Computed properties of K3LaBr6 (R-3)

The starting structure is a calculated one from the Open Quantum Materials Database.

Method
Structure relaxed by HSE06 in a DFT program. Relaxed separately: r2SCAN, the machine-learned potential PET-OMat-S and PBEsol.

Computing times, on virtual CPUs of a shared AMD EPYC server
Method | k-points | One run
HSE06 | 4×4×4 | 45 s on 4 CPUs
PBEsol | 4×4×4 | 22 s on 1 CPU
r2SCAN | 4×4×4 | 43 s on 1 CPU
PET-OMat-S | n/a | under 1 s on 1 CPU
One run is the wall time to compute the 10-atom cell from scratch, at fixed geometry with those k-points, plus any analysis of its bands, orbitals and charges, which differs between methods.

The formation energy's elemental references include the Br2 molecule.

Properties
Band gap (eV): HSE06 gives 5.82, r2SCAN gives 4.64, PBEsol gives 4.23
Formation energy (eV/atom): HSE06 gives −2.081, r2SCAN gives −2.209, PET-OMat-S gives −2.007, PBEsol gives −1.968
Volume per atom (Å³): HSE06 gives 41.77, r2SCAN gives 40.91, PET-OMat-S gives 42.41, PBEsol gives 39.79
Bulk modulus (GPa): PBEsol gives 13
Shear modulus (GPa): PBEsol gives 5
Debye temperature from elasticity (K): PBEsol gives 120
Highest TO phonon at Γ (cm⁻¹): PET-OMat-S gives 152, PBEsol gives 162

In HSE06 the gap is nearly direct. r2SCAN+D4 in a DFT program has no result, as its dispersion term jumps near this geometry.

Stability
At 0 K, PBEsol finds no imaginary vibration at the zone centre, though PET-OMat-S finds it unstable against strain.

Structure
Trigonal, R-3 (No. 148, hexagonal axes), with a = 8.342 Å, c = 20.792 Å
K 3a (0, 0, 0), 6c (0, 0, 0.2915)
Br 18f (0.0386, 0.4015, 0.2525)
La 3b (0, 0, 1/2)

K has 6 Br at 3.30 to 3.47 Å; La has 6 Br at 2.95 Å.